Relaxed structures: Ni2GeS4

Biaxial strain was applied to Ni2GeS4 in the (001) plane. Positive strain is tensile. The atoms and the rest of the lattice relaxed, so that the only stress is the imposed one.

Ni2GeS4 (Fd-3m), relaxed in vdW-DF3-opt1 (Quantum ESPRESSO):
{"group": "Fd-3m", "origin": 2, "cell": {"a": 9.753}, "sites": [["Ge", "8a", 0.125, 0.125, 0.125], ["Ni", "16d", 0, 0, 0.5], ["S", "32e", 0.0142, 0.0142, 0.7358]]}

Ni2GeS4 (Fd-3m), relaxed in r2SCAN+SOC (our DFT code):
{"group": "Fd-3m", "origin": 2, "cell": {"a": 9.772}, "sites": [["Ge", "8a", 0.125, 0.125, 0.125], ["Ni", "16d", 0, 0, 0.5], ["S", "32e", 0.0126, 0.0126, 0.7374]]}

Ni2GeS4 (Fd-3m), -3% biaxial strain in the (001) plane, relaxed in r2SCAN (our DFT code):
{"group": "I4_1/amd", "origin": 2, "cell": {"a": 6.703, "c": 10.362}, "sites": [["Ge", "4b", 0, 0.25, 0.375], ["Ni", "8c", 0, 0, 0], ["S", "16h", 0, 0.0192, 0.7674]]}

Ni2GeS4 (Fd-3m), -3% biaxial strain in the (001) plane, relaxed in PBEsol (our DFT code):
{"group": "I4_1/amd", "origin": 2, "cell": {"a": 6.653, "c": 10.213}, "sites": [["Ge", "4b", 0, 0.25, 0.375], ["Ni", "8c", 0, 0, 0], ["S", "16h", 0, 0.0213, 0.7707]]}

Ni2GeS4 (Fd-3m), -3% biaxial strain in the (001) plane, relaxed in vdW-DF3-opt1 (Quantum ESPRESSO):
{"group": "I4_1/amd", "origin": 2, "cell": {"a": 6.69, "c": 10.311}, "sites": [["Ge", "4b", 0, 0.25, 0.375], ["Ni", "8c", 0, 0, 0], ["S", "16h", 0, 0.021, 0.7705]]}

Ni2GeS4 (Fd-3m), -3% biaxial strain in the (001) plane, relaxed in r2SCAN+SOC (our DFT code):
{"group": "I4_1/amd", "origin": 2, "cell": {"a": 6.703, "c": 10.366}, "sites": [["Ge", "4b", 0, 0.25, 0.375], ["Ni", "8c", 0, 0, 0], ["S", "16h", 0, 0.0192, 0.7674]]}

Ni2GeS4 (Fd-3m), -3% biaxial strain in the (001) plane, relaxed in HSE06 (our DFT code) (doubtful: the cells may differ in a second way, such as a distortion that only some of them made, so their differences needn't come from the stated change):
{"group": "I4_1/amd", "origin": 2, "cell": {"a": 6.682, "c": 11.645}, "sites": [["Ge", "4b", 0, 0.25, 0.375], ["Ni", "8c", 0, 0, 0], ["S", "16h", 0, 0.0225, 0.7497]]}

Ni2GeS4 (Fd-3m), -1.5% biaxial strain in the (001) plane, relaxed in r2SCAN (our DFT code):
{"group": "I4_1/amd", "origin": 2, "cell": {"a": 6.806, "c": 10.036}, "sites": [["Ge", "4b", 0, 0.25, 0.375], ["Ni", "8c", 0, 0, 0], ["S", "16h", 0, 0.022, 0.7652]]}

Ni2GeS4 (Fd-3m), -1.5% biaxial strain in the (001) plane, relaxed in PBEsol (our DFT code):
{"group": "I4_1/amd", "origin": 2, "cell": {"a": 6.756, "c": 9.941}, "sites": [["Ge", "4b", 0, 0.25, 0.375], ["Ni", "8c", 0, 0, 0], ["S", "16h", 0, 0.0251, 0.7676]]}

Ni2GeS4 (Fd-3m), -1.5% biaxial strain in the (001) plane, relaxed in vdW-DF3-opt1 (Quantum ESPRESSO):
{"group": "I4_1/amd", "origin": 2, "cell": {"a": 6.793, "c": 10.01}, "sites": [["Ge", "4b", 0, 0.25, 0.375], ["Ni", "8c", 0, 0, 0], ["S", "16h", 0, 0.0247, 0.7674]]}

Ni2GeS4 (Fd-3m), -1.5% biaxial strain in the (001) plane, relaxed in r2SCAN+SOC (our DFT code):
{"group": "I4_1/amd", "origin": 2, "cell": {"a": 6.807, "c": 10.037}, "sites": [["Ge", "4b", 0, 0.25, 0.375], ["Ni", "8c", 0, 0, 0], ["S", "16h", 0, 0.0221, 0.7652]]}

Ni2GeS4 (Fd-3m), -1.5% biaxial strain in the (001) plane, relaxed in HSE06 (our DFT code) (doubtful: the cells may differ in a second way, such as a distortion that only some of them made, so their differences needn't come from the stated change):
{"group": "I4_1/amd", "origin": 2, "cell": {"a": 6.785, "c": 11.429}, "sites": [["Ge", "4b", 0, 0.25, 0.375], ["Ni", "8c", 0, 0, 0], ["S", "16h", 0, 0.0256, 0.7484]]}

Ni2GeS4 (Fd-3m), +1.5% biaxial strain in the (001) plane, relaxed in r2SCAN (our DFT code):
{"group": "I4_1/amd", "origin": 2, "cell": {"a": 7.014, "c": 9.543}, "sites": [["Ge", "4b", 0, 0.25, 0.375], ["Ni", "8c", 0, 0, 0], ["S", "16h", 0, 0.028, 0.7597]]}

Ni2GeS4 (Fd-3m), +1.5% biaxial strain in the (001) plane, relaxed in PBEsol (our DFT code):
{"group": "I4_1/amd", "origin": 2, "cell": {"a": 6.962, "c": 9.477}, "sites": [["Ge", "4b", 0, 0.25, 0.375], ["Ni", "8c", 0, 0, 0], ["S", "16h", 0, 0.0323, 0.7611]]}

Ni2GeS4 (Fd-3m), +1.5% biaxial strain in the (001) plane, relaxed in vdW-DF3-opt1 (Quantum ESPRESSO):
{"group": "I4_1/amd", "origin": 2, "cell": {"a": 7.0, "c": 9.521}, "sites": [["Ge", "4b", 0, 0.25, 0.375], ["Ni", "8c", 0, 0, 0], ["S", "16h", 0, 0.0318, 0.7609]]}

Ni2GeS4 (Fd-3m), +1.5% biaxial strain in the (001) plane, relaxed in r2SCAN+SOC (our DFT code):
{"group": "I4_1/amd", "origin": 2, "cell": {"a": 7.014, "c": 9.542}, "sites": [["Ge", "4b", 0, 0.25, 0.375], ["Ni", "8c", 0, 0, 0], ["S", "16h", 0, 0.028, 0.7597]]}

Ni2GeS4 (Fd-3m), +1.5% biaxial strain in the (001) plane, relaxed in HSE06 (our DFT code) (doubtful: the cells may differ in a second way, such as a distortion that only some of them made, so their differences needn't come from the stated change):
{"group": "I4_1/amd", "origin": 2, "cell": {"a": 6.992, "c": 9.228}, "sites": [["Ge", "4b", 0, 0.25, 0.375], ["Ni", "8c", 0, 0, 0], ["S", "16h", 0, 0.0231, 0.7594]]}

Ni2GeS4 (Fd-3m), +3% biaxial strain in the (001) plane, relaxed in r2SCAN (our DFT code):
{"group": "I4_1/amd", "origin": 2, "cell": {"a": 7.117, "c": 9.331}, "sites": [["Ge", "4b", 0, 0.25, 0.375], ["Ni", "8c", 0, 0, 0], ["S", "16h", 0, 0.0308, 0.7567]]}

Ni2GeS4 (Fd-3m), +3% biaxial strain in the (001) plane, relaxed in PBEsol (our DFT code):
{"group": "I4_1/amd", "origin": 2, "cell": {"a": 7.065, "c": 9.261}, "sites": [["Ge", "4b", 0, 0.25, 0.375], ["Ni", "8c", 0, 0, 0], ["S", "16h", 0, 0.0357, 0.7576]]}

Ni2GeS4 (Fd-3m), +3% biaxial strain in the (001) plane, relaxed in vdW-DF3-opt1 (Quantum ESPRESSO):
{"group": "I4_1/amd", "origin": 2, "cell": {"a": 7.104, "c": 9.294}, "sites": [["Ge", "4b", 0, 0.25, 0.375], ["Ni", "8c", 0, 0, 0], ["S", "16h", 0, 0.0353, 0.7572]]}

Ni2GeS4 (Fd-3m), +3% biaxial strain in the (001) plane, relaxed in r2SCAN+SOC (our DFT code):
{"group": "I4_1/amd", "origin": 2, "cell": {"a": 7.117, "c": 9.329}, "sites": [["Ge", "4b", 0, 0.25, 0.375], ["Ni", "8c", 0, 0, 0], ["S", "16h", 0, 0.0308, 0.7567]]}

Ni2GeS4 (Fd-3m), +3% biaxial strain in the (001) plane, relaxed in HSE06 (our DFT code) (doubtful: the cells may differ in a second way, such as a distortion that only some of them made, so their differences needn't come from the stated change):
{"group": "I4_1/amd", "origin": 2, "cell": {"a": 7.095, "c": 9.1}, "sites": [["Ge", "4b", 0, 0.25, 0.375], ["Ni", "8c", 0, 0, 0], ["S", "16h", 0, 0.0241, 0.757]]}

Ni2GeS4 (Fd-3m), +3% biaxial strain in the (001) plane, other dimensions held, relaxed in r2SCAN (our DFT code):
{"group": "I4_1/amd", "origin": 2, "cell": {"a": 7.117, "c": 9.772}, "sites": [["Ge", "4b", 0, 0.25, 0.375], ["Ni", "8c", 0, 0, 0], ["S", "16h", 0, 0.0287, 0.7618]]}

Ni2GeS4 (Fd-3m), +3% biaxial strain in the (001) plane, other dimensions held, relaxed in PBEsol (our DFT code):
{"group": "I4_1/amd", "origin": 2, "cell": {"a": 7.065, "c": 9.7}, "sites": [["Ge", "4b", 0, 0.25, 0.375], ["Ni", "8c", 0, 0, 0], ["S", "16h", 0, 0.0332, 0.7635]]}

Ni2GeS4 (Fd-3m), +3% biaxial strain in the (001) plane, other dimensions held, relaxed in vdW-DF3-opt1 (Quantum ESPRESSO):
{"group": "I4_1/amd", "origin": 2, "cell": {"a": 7.104, "c": 9.753}, "sites": [["Ge", "4b", 0, 0.25, 0.375], ["Ni", "8c", 0, 0, 0], ["S", "16h", 0, 0.0327, 0.7633]]}

Ni2GeS4 (Fd-3m), +3% biaxial strain in the (001) plane, other dimensions held, relaxed in r2SCAN+SOC (our DFT code):
{"group": "I4_1/amd", "origin": 2, "cell": {"a": 7.117, "c": 9.772}, "sites": [["Ge", "4b", 0, 0.25, 0.375], ["Ni", "8c", 0, 0, 0], ["S", "16h", 0, 0.0286, 0.7618]]}

Ni2GeS4 (Fd-3m), +3% biaxial strain in the (001) plane, other dimensions held, relaxed in HSE06 (our DFT code):
{"group": "I4_1/amd", "origin": 2, "cell": {"a": 7.095, "c": 9.742}, "sites": [["Ge", "4b", 0, 0.25, 0.375], ["Ni", "8c", 0, 0, 0], ["S", "16h", 0, 0.0243, 0.7645]]}
